Relaxed structures: SnZnSe2

In SnZnSe2, every Zn atom was replaced by Mg or Hg. Each began in the structure of SnZnSe2, and the atoms and the lattice relaxed within its symmetry.

SnZnSe2 (P-6m2), unstable to distortion according to a learned potential, relaxed in rev-vdW-DF2 (CP2K):
{"group": "P-6m2", "cell": {"a": 4.036, "c": 17.782}, "sites": [["Se", "2g", 0, 0, 0.296], ["Se", "2h", "1/3", "2/3", 0.1061], ["Sn", "2h", "1/3", "2/3", 0.3829], ["Zn", "2g", 0, 0, 0.1379]]}

SnMgSe2 (P-6m2), unstable to distortion according to a learned potential, relaxed in r2SCAN+rVV10 (our DFT code):
{"group": "P-6m2", "cell": {"a": 4.171, "c": 17.389}, "sites": [["Mg", "2g", 0, 0, 0.138], ["Se", "2g", 0, 0, 0.3035], ["Se", "2h", "1/3", "2/3", 0.1157], ["Sn", "2h", "1/3", "2/3", 0.3839]]}

SnMgSe2 (P-6m2), unstable to distortion according to a learned potential, relaxed in rVV10 (our DFT code):
{"group": "P-6m2", "cell": {"a": 4.23, "c": 17.034}, "sites": [["Mg", "2g", 0, 0, 0.1377], ["Se", "2g", 0, 0, 0.305], ["Se", "2h", "1/3", "2/3", 0.109], ["Sn", "2h", "1/3", "2/3", 0.3891]]}

SnMgSe2 (P-6m2), unstable to distortion according to a learned potential, relaxed in rev-vdW-DF2 (CP2K):
{"group": "P-6m2", "cell": {"a": 4.225, "c": 17.189}, "sites": [["Mg", "2g", 0, 0, 0.1376], ["Se", "2g", 0, 0, 0.3041], ["Se", "2h", "1/3", "2/3", 0.1042], ["Sn", "2h", "1/3", "2/3", 0.3882]]}

SnHgSe2 (P-6m2), unstable to distortion according to a learned potential, relaxed in r2SCAN+rVV10 (our DFT code) (doubtful):
{"group": "P-6m2", "cell": {"a": 4.223, "c": 18.001}, "sites": [["Hg", "2g", 0, 0, 0.1462], ["Se", "2g", 0, 0, 0.3151], ["Se", "2h", "1/3", "2/3", 0.1067], ["Sn", "2h", "1/3", "2/3", 0.3911]]}

SnHgSe2 (P-6m2), unstable to distortion according to a learned potential, relaxed in rVV10 (our DFT code):
{"group": "P-6m2", "cell": {"a": 4.315, "c": 17.701}, "sites": [["Hg", "2g", 0, 0, 0.1475], ["Se", "2g", 0, 0, 0.318], ["Se", "2h", "1/3", "2/3", 0.1025], ["Sn", "2h", "1/3", "2/3", 0.3955]]}

SnHgSe2 (P-6m2), unstable to distortion according to a learned potential, relaxed in rev-vdW-DF2 (CP2K):
{"group": "P-6m2", "cell": {"a": 4.296, "c": 18.044}, "sites": [["Hg", "2g", 0, 0, 0.1481], ["Se", "2g", 0, 0, 0.3164], ["Se", "2h", "1/3", "2/3", 0.104], ["Sn", "2h", "1/3", "2/3", 0.3938]]}
